Ti8Mo2CuNi (I4/mmm)

This crystal was modelled from Ti4MoNi (P4/mmm) by replacing 50% of the Ni by Pt in an ordered pattern, then replacing Pt by Cu.

How was it computed?
r2SCAN: meta-GGA DFT (our DFT code), gave the structure
HSE06: hybrid DFT (our DFT code), at the r2SCAN geometry
PBEsol: plane-wave DFT (our DFT code), relaxed for itself
PET-OMat-S: machine-learned potential, relaxed for itself

Computing times, on virtual CPUs of a shared AMD EPYC server
Method | k-points | One run
r2SCAN (our DFT code) | 7×7×7 | 98 s on 1 CPU
r2SCAN (GPAW) | 7×7×7 | not given
PBEsol (our DFT code) | 7×7×7 | 66 s on 1 CPU
r2SCAN+rVV10 (our DFT code) | 7×7×7 | 71 s on 1 CPU
HSE06 (our DFT code) | 7×7×7 | 2.4 min on 12 CPUs
PET-OMat-S | n/a | under 1 s on 1 CPU
One run is the wall time to compute the 12-atom cell from scratch, at fixed geometry with those k-points, plus any analysis of its bands, orbitals and charges, which differs between methods.

The properties listed below are for a state with no moment on Ni. HSE06 tends to make a metal's bands too wide and its moments too large, so a GGA is often nearer to measurement. The density of states is a broadened average over interpolated bands, and can be 20% or more from the value at the Fermi level itself.

Where are the atoms?
data_Ti8Mo2CuNi
_symmetry_space_group_name_H-M 'I4/mmm'
_symmetry_Int_Tables_number 139
_cell_length_a 4.424
_cell_length_b 4.424
_cell_length_c 18.978
_cell_angle_alpha 90
_cell_angle_beta 90
_cell_angle_gamma 90
loop_
_atom_site_label
_atom_site_fract_x
_atom_site_fract_y
_atom_site_fract_z
Ti1 0 0.5 0.0778
Ti2 0 0 0.3301
Ti3 0 0 0.1694
Cu1 0 0 0.5
Ni1 0 0 0
Mo1 0 0.5 0.25

What does the calculation predict?
Formation energy (eV/atom): r2SCAN gives −0.079, PBEsol gives −0.104, PET-OMat-S gives −0.093
Volume per atom (Å³): r2SCAN gives 15.48, PBEsol gives 15.06, PET-OMat-S gives 15.64
Density of states within 0.4 eV of E_F (states/eV per atom): r2SCAN gives 1.37, HSE06 gives 1.04, PBEsol gives 1.38

It has no band gap in r2SCAN, and the states at the Fermi level are mainly Ti d. It has none in HSE06 either.

What is known of its stability?
At 0 K, PET-OMat-S finds it unstable against strain.